Relaxed structures: SnPtS3Se

A uniaxial stress strained a sheet of SnPtS3Se along a shortest lattice vector. Positive strain is tensile. The atoms and the rest of the lattice relaxed, so that the only stress is the imposed one.

A sheet of SnPtS3Se, relaxed in PBE (VASP):
6
Lattice="0 -6.363 0 3.6841 0 0 0 0 15.7917" pbc="T T F"
Se 0 -4.107 6.476
S 1.842 -1.203 6.536
Pt 1.842 -3.166 7.909
Sn 0 -0.022 7.942
S 0 -2.266 9.214
S 1.842 -5.143 9.293

A sheet of SnPtS3Se, +1.5% uniaxial strain along a shortest lattice vector, relaxed in PBE (VASP):
6
Lattice="0 -6.3441 0 3.7393 0 0 0 0 15.7917" pbc="T T F"
Se 0 -4.082 6.491
S 1.87 -1.191 6.542
Pt 1.87 -3.157 7.908
Sn 0 -0.023 7.941
S 0 -2.271 9.202
S 1.87 -5.136 9.287

A sheet of SnPtS3Se, +3% uniaxial strain along a shortest lattice vector, relaxed in PBE (VASP):
6
Lattice="0 -6.3258 0 3.7946 0 0 0 0 15.7917" pbc="T T F"
Se 0 -4.058 6.505
S 1.897 -1.178 6.547
Pt 1.897 -3.149 7.907
Sn 0 -0.024 7.941
S 0 -2.276 9.189
S 1.897 -5.13 9.281

A sheet of SnPtS3Se, +6% uniaxial strain along a shortest lattice vector, relaxed in PBE (VASP):
6
Lattice="0 -6.2913 0 3.9051 0 0 0 0 15.7917" pbc="T T F"
Se 0 -4.012 6.531
S 1.953 -1.156 6.557
Pt 1.953 -3.133 7.906
Sn 0 -0.026 7.941
S 0 -2.284 9.167
S 1.953 -5.117 9.268

A sheet of SnPtS3Se, +6% uniaxial strain along a shortest lattice vector, other dimensions held, relaxed in PBE (VASP):
6
Lattice="0 -6.3632 0 3.9051 0 0 0 0 15.7917" pbc="T T F"
Se 0 -4.062 6.537
S 1.953 -1.18 6.569
Pt 1.953 -3.169 7.907
Sn 0 -0.027 7.94
S 0 -2.304 9.161
S 1.953 -5.166 9.257
